Relaxed structures: HfTa4Nb5

Films of HfTa4Nb5 were cut with (110) or (101) faces. Each has the bulk's composition, and bare surfaces. Indices refer to the conventional cell of the ordered crystal (P4/mmm). On the cubic axes of the simpler crystal in which Hf and Ta aren't told apart, (110) is of the type {110} and (101) is of the type {510}. The in-plane lattice was held at the bulk's, and all atoms relaxed.

HfTa4Nb5 (P4/mmm), relaxed in PBEsol:
{"group": "P4/mmm", "cell": {"a": 3.287, "c": 16.614}, "sites": [["Hf", "1a", 0, 0, 0], ["Nb", "1d", 0.5, 0.5, 0.5], ["Nb", "2h", 0.5, 0.5, 0.1102], ["Nb", "2h", 0.5, 0.5, 0.3029], ["Ta", "2g", 0, 0, 0.2042], ["Ta", "2g", 0, 0, 0.4027]]}

The (110) surface of HfTa4Nb5 (P4/mmm), 9.3 Å film, relaxed in r2SCAN:
40
Lattice="16.7168 0 0 0 4.6978 0 0 0 19.9732" pbc="T T F"
Nb 8.358 0 6.542
Hf 0 2.349 6.462
Nb 1.907 0 6.579
Nb 5.065 0 6.569
Nb 11.652 0 6.569
Nb 14.81 0 6.579
Ta 3.445 2.349 6.599
Ta 6.737 2.349 6.64
Ta 9.98 2.349 6.64
Ta 13.272 2.349 6.599
Nb 1.787 2.349 8.74
Nb 14.929 2.349 8.74
Hf 0 0 8.753
Ta 3.395 0 8.84
Ta 6.722 0 8.813
Ta 9.995 0 8.813
Ta 13.321 0 8.84
Nb 5.059 2.349 8.823
Nb 8.358 2.349 8.833
Nb 11.658 2.349 8.823
Nb 5.059 0 11.15
Nb 8.358 0 11.14
Nb 11.658 0 11.15
Ta 3.395 2.349 11.133
Ta 13.321 2.349 11.133
Nb 1.787 0 11.234
Nb 14.929 0 11.234
Hf 0 2.349 11.22
Ta 6.722 2.349 11.16
Ta 9.995 2.349 11.16
Ta 6.737 0 13.334
Ta 9.98 0 13.334
Ta 3.445 0 13.375
Ta 13.272 0 13.375
Nb 1.907 2.349 13.395
Nb 5.065 2.349 13.404
Nb 8.358 2.349 13.431
Nb 11.652 2.349 13.404
Nb 14.81 2.349 13.395
Hf 0 0 13.511

The (110) surface of HfTa4Nb5 (P4/mmm), 9.3 Å film, relaxed in PBEsol:
40
Lattice="16.6141 0 0 0 4.6486 0 0 0 19.9732" pbc="T T F"
Hf 0 2.324 6.484
Nb 1.876 0 6.612
Nb 5.039 0 6.595
Nb 8.307 0 6.571
Nb 11.575 0 6.595
Nb 14.738 0 6.612
Ta 3.415 2.324 6.624
Ta 13.199 2.324 6.624
Ta 6.69 2.324 6.651
Ta 9.924 2.324 6.651
Hf 0 0 8.776
Ta 3.376 0 8.843
Ta 6.68 0 8.823
Ta 9.934 0 8.823
Ta 13.238 0 8.843
Nb 1.766 2.324 8.761
Nb 5.026 2.324 8.831
Nb 8.307 2.324 8.835
Nb 11.588 2.324 8.831
Nb 14.848 2.324 8.761
Nb 5.026 0 11.142
Nb 8.307 0 11.138
Nb 11.588 0 11.142
Ta 3.376 2.324 11.13
Ta 13.238 2.324 11.13
Nb 1.766 0 11.212
Nb 14.848 0 11.212
Hf 0 2.324 11.197
Ta 6.68 2.324 11.151
Ta 9.934 2.324 11.151
Ta 3.415 0 13.35
Ta 6.69 0 13.322
Ta 9.924 0 13.322
Ta 13.199 0 13.35
Nb 1.876 2.324 13.361
Nb 5.039 2.324 13.378
Nb 8.307 2.324 13.402
Nb 11.575 2.324 13.378
Nb 14.738 2.324 13.361
Hf 0 0 13.489

The (101) surface of HfTa4Nb5 (P4/mmm), 12.9 Å film, relaxed in r2SCAN:
40
Lattice="17.0437 0 0 0 3.3219 0 0 0 25.271" pbc="T T F"
Ta 9.89 0 6.732
Nb 1.806 1.661 6.702
Ta 13.107 0 7.317
Nb 4.734 1.661 7.272
Hf 16.553 0 7.62
Nb 7.928 1.661 7.698
Nb 11.124 1.661 8.422
Ta 2.782 0 8.518
Nb 14.391 1.661 8.911
Ta 5.992 0 9.053
Ta 9.182 0 9.682
Nb 0.819 1.661 9.677
Ta 12.472 0 10.325
Nb 4.035 1.661 10.413
Hf 15.769 0 10.908
Nb 7.244 1.661 11.011
Nb 10.501 1.661 11.648
Ta 2.053 0 11.75
Nb 13.67 1.661 12.344
Ta 5.315 0 12.363
Ta 8.518 0 12.908
Nb 0.163 1.661 12.927
Ta 11.78 0 13.521
Nb 3.332 1.661 13.623
Nb 6.589 1.661 14.26
Hf 15.107 0 14.363
Ta 1.361 0 14.946
Nb 9.798 1.661 14.858
Ta 4.651 0 15.589
Nb 13.014 1.661 15.594
Ta 7.841 0 16.218
Nb 16.486 1.661 16.36
Ta 11.051 0 16.753
Nb 2.709 1.661 16.849
Nb 5.905 1.661 17.573
Hf 14.323 0 17.651
Ta 0.726 0 17.954
Nb 9.099 1.661 17.999
Ta 3.943 0 18.539
Nb 12.027 1.661 18.569

The (101) surface of HfTa4Nb5 (P4/mmm), 12.9 Å film, relaxed in PBEsol:
40
Lattice="16.9361 0 0 0 3.2871 0 0 0 25.271" pbc="T T F"
Nb 1.751 1.644 6.747
Ta 9.814 0 6.781
Nb 4.682 1.644 7.32
Ta 13.004 0 7.373
Hf 16.432 0 7.659
Nb 7.874 1.644 7.751
Ta 2.745 0 8.544
Nb 11.048 1.644 8.472
Nb 14.306 1.644 8.959
Ta 5.951 0 9.078
Ta 9.122 0 9.72
Nb 0.793 1.644 9.698
Ta 12.387 0 10.353
Nb 4.001 1.644 10.417
Hf 15.669 0 10.939
Nb 7.189 1.644 11.028
Ta 2.02 0 11.742
Nb 10.427 1.644 11.677
Nb 13.598 1.644 12.343
Ta 5.277 0 12.35
Ta 8.469 0 12.921
Nb 0.147 1.644 12.928
Ta 11.725 0 13.529
Nb 3.318 1.644 13.594
Nb 6.557 1.644 14.243
Hf 15.013 0 14.332
Ta 1.359 0 14.918
Nb 9.745 1.644 14.854
Ta 4.623 0 15.551
Nb 12.953 1.644 15.573
Ta 7.795 0 16.193
Nb 16.376 1.644 16.312
Ta 11.001 0 16.727
Nb 2.698 1.644 16.799
Nb 5.872 1.644 17.52
Hf 14.25 0 17.612
Ta 0.742 0 17.898
Nb 9.063 1.644 17.951
Ta 3.932 0 18.49
Nb 11.994 1.644 18.524
